Crystal record: MgBi2 (I4122)

This crystal was derived from MgAs2 (I4122) by replacing As by Bi.

Method
The geometry is from r2SCAN (VASP, 450 eV cutoff) under symmetry constraints. Single-point runs followed with HLE17 (VASP). Values from PBEsol (VASP) and the machine-learned potential PET-OMAD-S follow a separate relaxation.

Computing times, on virtual CPUs of a shared AMD EPYC server
Method | k-points | One run
r2SCAN (VASP) | 6×6×6 | 4.4 min on 1 CPU
PBEsol (VASP) | 6×6×6 | 1.8 min on 1 CPU
HLE17 (VASP) | 6×6×6 | 6.2 min on 1 CPU
HSE06 (VASP) | 3×3×3 | 2.2 min on 12 CPUs
PET-OMAD-S | n/a | under 1 s on 1 CPU
One run is the wall time to compute the 6-atom cell from scratch, at fixed geometry with those k-points, plus any analysis of its bands, orbitals and charges, which differs between methods.

Spin-orbit coupling is left out of the properties listed below, though the crystal holds Bi. HLE17 is the meta-GGA TPSS with its exchange raised by a quarter and its correlation halved, for band gaps.

Structure
The crystal is tetragonal, I4122 (No. 98), with a = 8.867 Å, c = 5.127 Å. Its sites are Mg 4a (0, 0, 0); Bi 8f (1/4, 0.030, 0.375).

Properties
Property | Method and value
Band gap (eV) | r2SCAN gives 0.33, PBEsol gives 0.00, HLE17 gives 0.47
Formation energy (eV/atom) | r2SCAN gives −0.114, PBEsol gives −0.061, PET-OMAD-S gives −0.041
Volume per atom (Å³) | r2SCAN gives 33.59, PBEsol gives 32.46, PET-OMAD-S gives 32.40
Bulk modulus (GPa) | PBEsol gives 30
Harmonic-mean electron mass (m_e) | r2SCAN gives 0.066, HLE17 gives 0.093
Harmonic-mean hole mass (m_e) | r2SCAN gives 0.15, HLE17 gives 0.17
Shear modulus (GPa) | PBEsol gives 7
Highest TO phonon at Γ (cm⁻¹) | PBEsol gives 232, PET-OMAD-S gives 234

In r2SCAN the gap is indirect; the valence edge is mainly Bi p; the conduction edge is mainly Bi p and Bi s.

Stability
At 0 K, PBEsol finds a vibration that is very soft or unstable, though LDA in the program GPAW finds no imaginary vibration at the zone centre.